Relaxed structures: Ca2Ge

In Ca2Ge, every Ge atom was replaced by Sn or Pb. Each began in the structure of Ca2Ge, and the atoms and the lattice relaxed within its symmetry.

Ca2Ge (Fm-3m), relaxed in r2SCAN (our DFT code):
{"group": "Fm-3m", "cell": {"a": 7.172}, "sites": [["Ca", "8c", 0.25, 0.25, 0.25], ["Ge", "4a", 0, 0, 0]]}

Ca2Ge (Fm-3m), relaxed in optB86b-vdW (VASP):
{"group": "Fm-3m", "cell": {"a": 7.145}, "sites": [["Ca", "8c", 0.25, 0.25, 0.25], ["Ge", "4a", 0, 0, 0]]}

Ca2Ge (Fm-3m), relaxed in r2SCAN+D3(BJ) (GPAW):
{"group": "Fm-3m", "cell": {"a": 7.14}, "sites": [["Ca", "8c", 0.25, 0.25, 0.25], ["Ge", "4a", 0, 0, 0]]}

Ca2Ge (Fm-3m), relaxed in HSE06 (our DFT code):
{"group": "Fm-3m", "cell": {"a": 7.203}, "sites": [["Ca", "8c", 0.25, 0.25, 0.25], ["Ge", "4a", 0, 0, 0]]}

Ca2Sn (Fm-3m), relaxed in r2SCAN (our DFT code):
{"group": "Fm-3m", "cell": {"a": 7.544}, "sites": [["Ca", "8c", 0.25, 0.25, 0.25], ["Sn", "4a", 0, 0, 0]]}

Ca2Sn (Fm-3m), relaxed in optB86b-vdW (VASP):
{"group": "Fm-3m", "cell": {"a": 7.498}, "sites": [["Ca", "8c", 0.25, 0.25, 0.25], ["Sn", "4a", 0, 0, 0]]}

Ca2Sn (Fm-3m), relaxed in r2SCAN+D3(BJ) (GPAW):
{"group": "Fm-3m", "cell": {"a": 7.501}, "sites": [["Ca", "8c", 0.25, 0.25, 0.25], ["Sn", "4a", 0, 0, 0]]}

Ca2Sn (Fm-3m), relaxed in HSE06 (our DFT code):
{"group": "Fm-3m", "cell": {"a": 7.565}, "sites": [["Ca", "8c", 0.25, 0.25, 0.25], ["Sn", "4a", 0, 0, 0]]}

Ca2Pb (Fm-3m), relaxed in r2SCAN (our DFT code):
{"group": "Fm-3m", "cell": {"a": 7.589}, "sites": [["Ca", "8c", 0.25, 0.25, 0.25], ["Pb", "4a", 0, 0, 0]]}

Ca2Pb (Fm-3m), relaxed in optB86b-vdW (VASP):
{"group": "Fm-3m", "cell": {"a": 7.562}, "sites": [["Ca", "8c", 0.25, 0.25, 0.25], ["Pb", "4a", 0, 0, 0]]}

Ca2Pb (Fm-3m), relaxed in r2SCAN+D3(BJ) (GPAW):
{"group": "Fm-3m", "cell": {"a": 7.54}, "sites": [["Ca", "8c", 0.25, 0.25, 0.25], ["Pb", "4a", 0, 0, 0]]}

Ca2Pb (Fm-3m), relaxed in HSE06 (our DFT code):
{"group": "Fm-3m", "cell": {"a": 7.614}, "sites": [["Ca", "8c", 0.25, 0.25, 0.25], ["Pb", "4a", 0, 0, 0]]}

Ca2Sn (Fm-3m), held on the lattice of Ca2Ge, relaxed in r2SCAN (our DFT code):
{"group": "Fm-3m", "cell": {"a": 7.172}, "sites": [["Ca", "8c", 0.25, 0.25, 0.25], ["Sn", "4a", 0, 0, 0]]}

Ca2Sn (Fm-3m), held on the lattice of Ca2Ge, relaxed in PBEsol (our DFT code):
{"group": "Fm-3m", "cell": {"a": 7.114}, "sites": [["Ca", "8c", 0.25, 0.25, 0.25], ["Sn", "4a", 0, 0, 0]]}

Ca2Sn (Fm-3m), held on the lattice of Ca2Ge, relaxed in optB86b-vdW (VASP):
{"group": "Fm-3m", "cell": {"a": 7.145}, "sites": [["Ca", "8c", 0.25, 0.25, 0.25], ["Sn", "4a", 0, 0, 0]]}

Ca2Sn (Fm-3m), held on the lattice of Ca2Ge, relaxed in r2SCAN+D3(BJ) (GPAW):
{"group": "Fm-3m", "cell": {"a": 7.139}, "sites": [["Ca", "8c", 0.25, 0.25, 0.25], ["Sn", "4a", 0, 0, 0]]}

Ca2Sn (Fm-3m), held on the lattice of Ca2Ge, relaxed in HSE06 (our DFT code):
{"group": "Fm-3m", "cell": {"a": 7.203}, "sites": [["Ca", "8c", 0.25, 0.25, 0.25], ["Sn", "4a", 0, 0, 0]]}
